Relaxed structures: TaNbWC3

In TaNbWC3, every Nb atom was replaced by Ti or Hf. Each began in the structure of TaNbWC3, and the atoms and the lattice relaxed within its symmetry.

TaNbWC3 (I4mm), relaxed in r2SCAN (VASP):
{"group": "I4mm", "cell": {"a": 3.137, "c": 13.346}, "sites": [["C", "2a", 0, 0, 0.1682], ["C", "2a", 0, 0, 0.4969], ["C", "2a", 0, 0, 0.8353], ["Nb", "2a", 0, 0, 0.662], ["Ta", "2a", 0, 0, 0.332], ["W", "2a", 0, 0, 0.0057]]}

TaNbWC3 (I4mm), relaxed in PBEsol (VASP):
{"group": "I4mm", "cell": {"a": 3.119, "c": 13.242}, "sites": [["C", "2a", 0, 0, 0.1666], ["C", "2a", 0, 0, 0.4984], ["C", "2a", 0, 0, 0.8352], ["Nb", "2a", 0, 0, 0.6645], ["Ta", "2a", 0, 0, 0.3322], ["W", "2a", 0, 0, 0.0031]]}

TaTiWC3 (I4mm), relaxed in r2SCAN (VASP):
{"group": "I4mm", "cell": {"a": 3.102, "c": 13.208}, "sites": [["C", "2a", 0, 0, 0.1663], ["C", "2a", 0, 0, 0.5008], ["C", "2a", 0, 0, 0.8336], ["Ta", "2a", 0, 0, 0.3274], ["Ti", "2a", 0, 0, 0.664], ["W", "2a", 0, 0, 0.008]]}

TaHfWC3 (I4mm), unstable to distortion according to a learned potential, relaxed in r2SCAN (VASP) (doubtful):
{"group": "I4mm", "cell": {"a": 3.167, "c": 13.44}, "sites": [["C", "2a", 0, 0, 0.1679], ["C", "2a", 0, 0, 0.4975], ["C", "2a", 0, 0, 0.8357], ["Hf", "2a", 0, 0, 0.664], ["Ta", "2a", 0, 0, 0.3332], ["W", "2a", 0, 0, 0.0016]]}

TaHfWC3 (I4mm), unstable to distortion according to a learned potential, relaxed in PBEsol (VASP):
{"group": "I4mm", "cell": {"a": 3.151, "c": 13.355}, "sites": [["C", "2a", 0, 0, 0.1673], ["C", "2a", 0, 0, 0.4975], ["C", "2a", 0, 0, 0.8361], ["Hf", "2a", 0, 0, 0.6646], ["Ta", "2a", 0, 0, 0.3324], ["W", "2a", 0, 0, 0.0021]]}

TaHfWC3 (I4mm), held on the lattice of TaNbWC3, relaxed in r2SCAN (VASP):
{"group": "I4mm", "cell": {"a": 3.137, "c": 13.346}, "sites": [["C", "2a", 0, 0, 0.1679], ["C", "2a", 0, 0, 0.4975], ["C", "2a", 0, 0, 0.8357], ["Hf", "2a", 0, 0, 0.6641], ["Ta", "2a", 0, 0, 0.3331], ["W", "2a", 0, 0, 0.0017]]}

TaHfWC3 (I4mm), held on the lattice of TaNbWC3, relaxed in PBEsol (VASP):
{"group": "I4mm", "cell": {"a": 3.119, "c": 13.242}, "sites": [["C", "2a", 0, 0, 0.1673], ["C", "2a", 0, 0, 0.4976], ["C", "2a", 0, 0, 0.836], ["Hf", "2a", 0, 0, 0.6647], ["Ta", "2a", 0, 0, 0.3323], ["W", "2a", 0, 0, 0.0021]]}
